Relaxed structures: In2AlAs2Sb

Films of In2AlAs2Sb with (100) faces were cut to different thicknesses. Each has the bulk's composition, and bare surfaces. Indices refer to the conventional cell of the ordered crystal (Imm2). On the tetragonal axes of the simpler crystal in which As and Sb aren't told apart, (100) is of the type {100}. The in-plane lattice was held at the bulk's, and all atoms relaxed.

The (100) surface of In2AlAs2Sb (Imm2), 4.4 Å film, relaxed in PBE (GPAW):
12
Lattice="18.5353 0 0 0 4.3849 0 0 0 15.176" pbc="T T F"
Sb 3.614 2.192 6.123
As 15.49 2.192 6.073
As 9.414 2.192 6.501
In 16.617 0 7.069
Al 4.55 0 7.351
In 10.555 0 7.48
In 1.288 2.192 7.696
Al 13.818 2.192 7.825
In 7.349 2.192 8.107
As 0.146 0 8.676
As 6.222 0 9.103
Sb 12.882 0 9.053

The (100) surface of In2AlAs2Sb (Imm2), 6.5 Å film, relaxed in PBE (GPAW):
18
Lattice="18.5353 0 0 0 4.3849 0 0 0 17.352" pbc="T T F"
Sb 3.245 2.192 6.115
As 9.099 2.192 6.236
As 15.359 2.192 6.383
In 10.475 0 6.842
In 16.746 0 6.938
Al 4.509 0 6.966
As 0.252 0 8.676
As 6.298 0 8.676
Sb 12.686 0 8.676
In 1.863 2.192 8.676
In 7.911 2.192 8.676
Al 14.309 2.192 8.676
Al 4.509 0 10.386
In 16.746 0 10.414
In 10.475 0 10.51
As 15.359 2.192 10.969
As 9.099 2.192 11.116
Sb 3.245 2.192 11.237

The (100) surface of In2AlAs2Sb (Imm2), 8.7 Å film, relaxed in PBE (GPAW):
24
Lattice="18.5353 0 0 0 4.3849 0 0 0 19.528" pbc="T T F"
Sb 3.413 2.192 6.184
As 15.408 2.192 6.233
As 8.912 2.192 6.275
In 10.278 0 6.904
In 16.695 0 6.988
Al 4.532 0 7.237
Al 14.151 2.192 8.375
Sb 12.58 0 8.541
In 1.759 2.192 8.531
As 0.193 0 8.67
In 7.791 2.192 8.708
As 6.232 0 9.012
As 15.5 2.192 10.516
In 17.059 0 10.82
As 9.46 2.192 10.858
In 11.027 0 10.997
Sb 3.312 2.192 10.987
Al 4.884 0 11.153
Al 13.8 2.192 12.291
In 7.428 2.192 12.54
In 1.01 2.192 12.624
As 6.14 0 13.295
Sb 12.681 0 13.344
As 18.179 0 13.254
